Relaxed structures: CuNiSn

In CuNiSn, every Cu atom was replaced by Pd, Ag or In. Each began in the structure of CuNiSn, and the atoms and the lattice relaxed within its symmetry.

CuNiSn (P42/mmc), relaxed in PBEsol:
{"group": "P4_2/mmc", "cell": {"a": 4.212, "c": 5.38}, "sites": [["Cu", "2c", 0, 0.5, 0], ["Ni", "2e", 0, 0, 0.25], ["Sn", "2d", 0, 0.5, 0.5]]}

CuNiSn (P42/mmc), relaxed in HSE06:
{"group": "P4_2/mmc", "cell": {"a": 4.227, "c": 5.45}, "sites": [["Cu", "2c", 0, 0.5, 0], ["Ni", "2e", 0, 0, 0.25], ["Sn", "2d", 0, 0.5, 0.5]]}

PdNiSn (P42/mmc), unstable to distortion according to a learned potential, relaxed in PBEsol:
{"group": "P4_2/mmc", "cell": {"a": 4.259, "c": 5.553}, "sites": [["Ni", "2e", 0, 0, 0.25], ["Pd", "2c", 0, 0.5, 0], ["Sn", "2d", 0, 0.5, 0.5]]}

PdNiSn (P42/mmc), unstable to distortion according to a learned potential, relaxed in HSE06:
{"group": "P4_2/mmc", "cell": {"a": 4.254, "c": 5.625}, "sites": [["Ni", "2e", 0, 0, 0.25], ["Pd", "2c", 0, 0.5, 0], ["Sn", "2d", 0, 0.5, 0.5]]}

AgNiSn (P42/mmc), relaxed in PBEsol:
{"group": "P4_2/mmc", "cell": {"a": 4.329, "c": 5.688}, "sites": [["Ag", "2c", 0, 0.5, 0], ["Ni", "2e", 0, 0, 0.25], ["Sn", "2d", 0, 0.5, 0.5]]}

AgNiSn (P42/mmc), relaxed in HSE06:
{"group": "P4_2/mmc", "cell": {"a": 4.356, "c": 5.744}, "sites": [["Ag", "2c", 0, 0.5, 0], ["Ni", "2e", 0, 0, 0.25], ["Sn", "2d", 0, 0.5, 0.5]]}

InNiSn (P42/mmc), unstable to distortion according to a learned potential, relaxed in PBEsol:
{"group": "P4_2/mmc", "cell": {"a": 4.368, "c": 6.142}, "sites": [["In", "2c", 0, 0.5, 0], ["Ni", "2e", 0, 0, 0.25], ["Sn", "2d", 0, 0.5, 0.5]]}

InNiSn (P42/mmc), unstable to distortion according to a learned potential, relaxed in HSE06:
{"group": "P4_2/mmc", "cell": {"a": 4.402, "c": 6.084}, "sites": [["In", "2c", 0, 0.5, 0], ["Ni", "2e", 0, 0, 0.25], ["Sn", "2d", 0, 0.5, 0.5]]}

PdNiSn (P42/mmc), held on the lattice of CuNiSn, spin-polarized, relaxed in r2SCAN:
{"group": "P4_2/mmc", "cell": {"a": 4.233, "c": 5.4}, "sites": [["Ni", "2e", 0, 0, 0.25], ["Pd", "2c", 0, 0.5, 0], ["Sn", "2d", 0, 0.5, 0.5]]}

PdNiSn (P42/mmc), held on the lattice of CuNiSn, spin-polarized, relaxed in PBEsol:
{"group": "P4_2/mmc", "cell": {"a": 4.212, "c": 5.38}, "sites": [["Ni", "2e", 0, 0, 0.25], ["Pd", "2c", 0, 0.5, 0], ["Sn", "2d", 0, 0.5, 0.5]]}
